CoAl2SeO8 (Cmmm)

This crystal was built from CoAl2TeO8 (Cmmm) by replacing Te by Se.

Method
Structure relaxed by HSE06 in the program VASP. Also run on that structure: LAK (VASP). Relaxed separately: r2SCAN (VASP) and the machine-learned potential SevenNet-l3i5.

Computing times, on virtual CPUs of a shared Intel Xeon server
Method | k-points | One run
HSE06 (VASP) | 3×3×2 | not given
r2SCAN (VASP) | 7×7×6 | not given
LAK (VASP) | 7×7×6 | not given
MS1 (VASP) | 7×7×6 | not given
HSEsol (VASP) | 4×4×3 | not given
SevenNet-l3i5 | n/a | 1 s on 1 CPU
PBEsol+DMFT (w2dynamics) | 8×8×6 | 14 min on 8 CPUs
One run is the wall time to compute the 12-atom cell from scratch, at fixed geometry with those k-points, plus any analysis of its bands, orbitals and charges, which differs between methods. Semilocal runs correct the energies, forces and stresses of HSE06 (VASP) for a coarse k-mesh, and a single run's time leaves them out. DMFT's k-points and times are for primitive cells, which can have fewer atoms, and one run covers its bands and all the iterations of its loop.

The HSE06 k-mesh is coarse, which can put its gap about 0.1 eV off. The spins were started parallel, and another order may lie lower.

Structure
The crystal is orthorhombic (Cmmm). Its primitive cell in extended XYZ format, in Å:
12
Lattice="2.9861 -3.1576 0 2.9861 3.1576 0 0 0 5.6199" pbc="T T T"
O 1.796 0 0
O 4.176 0 0
O 1.787 0 2.81
O 4.185 0 2.81
O 2.986 -1.982 1.465
O 2.986 1.982 4.155
O 2.986 1.982 1.465
O 2.986 -1.982 4.155
Al 2.986 0 1.388
Al 2.986 0 4.232
Co 0 0 0
Se 0 0 2.81

Properties
Property | HSE06 | r2SCAN | SevenNet-l3i5 | LAK
Band gap (eV) | 1.82 | 0.31 | n/a | 0.39
Formation energy (eV/atom) | −1.712 | −1.872 | n/a | n/a
Spin moment per atom (μB) | 0.08 | 0.08 | n/a | 0.08
Volume per atom (Å³) | 8.83 | 8.90 | 9.48 | n/a
Bulk modulus (GPa) | n/a | n/a | 151 | n/a

In HSE06 the valence edge is mainly O p. Dynamical mean-field theory (PBEsol+DMFT in w2dynamics; U = 8.1 eV and J = 0.88 eV on Co d; a static U of 8 eV on O p and 3 eV on Se p) describes the paramagnet at 600 K. Such results depend on U and J, and a gap is typically 0.6 eV off. The paramagnet is an insulator, whose states are 73% Co d just below the gap and 78% just above. It has a gap of about 0.5 eV and unscreened d moments of up to 0.9 μB.

Stability
At 0 K, SevenNet-l3i5 finds no imaginary vibration in a supercell of 48 atoms.